Computed properties of TiFe5 (F-43m)

TiFe5 was derived from HfCo5 (F-43m) by replacing Hf by Ti, then replacing Co by Fe.

How was it computed?
r2SCAN: meta-GGA DFT (our DFT code), gave the structure
PBEsol: plane-wave DFT (our DFT code), relaxed for itself
SevenNet-l3i5: machine-learned potential, relaxed for itself

Computing times, on virtual CPUs of a shared AMD EPYC server
Method | k-points | One run
r2SCAN (our DFT code) | 10×10×10 | 1.8 min on 1 CPU
PBEsol (our DFT code) | 10×10×10 | 70 s on 1 CPU
mTASK (VASP) | 10×10×10 | not given
r2SCAN (our DFT code, second run) | 10×10×10 | 98 s on 1 CPU
HSE06 (VASP) | 8×8×8 | not given
HSEsol (VASP) | 8×8×8 | not given
SevenNet-l3i5 | n/a | under 1 s on 1 CPU
PBEsol+DMFT (w2dynamics) | 16×16×16 | not given
One run is the wall time to compute the 6-atom cell from scratch, at fixed geometry with those k-points, plus any analysis of its bands, orbitals and charges, which differs between methods. HSE06 (VASP) takes its exact exchange from every second k-point along each axis. HSEsol (VASP) takes its exact exchange from every second k-point along each axis. DMFT's k-points and times are for primitive cells, which can have fewer atoms, and one run covers its bands and all the iterations of its loop.

r2SCAN tends to overstate a metal's moments. The density of states is a broadened average over interpolated bands, and can be 20% or more from the value at the Fermi level itself. The spins were started parallel, and another order may lie lower.

Where are the atoms?
The crystal is cubic, F-43m (No. 216), with a = 6.744 Å. Its sites are Fe 4c (1/4, 1/4, 1/4), 16e (0.125, 0.125, 0.625); Ti 4a (0, 0, 0).

What does the calculation predict?
Property | r2SCAN | PBEsol | SevenNet-l3i5
Formation energy (eV/atom) | n/a | −0.133 | −0.160
Spin moment per atom (μB) | n/a | 1.57 | n/a
Volume per atom (Å³) | n/a | 11.80 | 12.34
Bulk modulus (GPa) | n/a | 188 | 123
Density of states at E_F (states/eV per atom) | n/a | 1.08 | n/a
Shear modulus (GPa) | n/a | 97 | 57
Debye temperature from elasticity (K) | n/a | 518 | 401
Highest phonon at Γ (cm⁻¹) | n/a | 455 | 390

LDA in the program GPAW has no result, as it didn't converge within the allowed steps. The hybrid HSE06 in our DFT code has no result, as its electronic state failed the program's own checks. Dynamical mean-field theory (PBEsol+DMFT in w2dynamics; U = 6.6 eV and J = 0.82 eV on Fe d; U = 3.7 eV and J = 0.57 eV on Ti d) describes the paramagnet at 600 K. Such results depend on U and J. The paramagnet is a bad metal, in which d electrons of Fe scatter too strongly to form quasiparticles, so it has no mass enhancement. It has unscreened d moments of up to 2.5 μB.

What is known of its stability?
At 0 K, PBEsol finds no imaginary vibration at the zone centre.